Relaxed structures: Ru11Ni

In Ru11Ni, every Ru atom was replaced by Fe, Cu or Ir. Each began in the structure of Ru11Ni, and the atoms and the lattice relaxed within its symmetry.

Fe11Ni (P-6m2), held on the lattice of Ru11Ni, spin-polarized, relaxed in PBE (VASP):
{"group": "P-6m2", "cell": {"a": 2.713, "c": 25.541}, "sites": [["Fe", "1e", "2/3", "1/3", 0], ["Fe", "2h", "1/3", "2/3", 0.0842], ["Fe", "2h", "1/3", "2/3", 0.2525], ["Fe", "2h", "1/3", "2/3", 0.4205], ["Fe", "2i", "2/3", "1/3", 0.1683], ["Fe", "2i", "2/3", "1/3", 0.3366], ["Ni", "1f", "2/3", "1/3", 0.5]]}
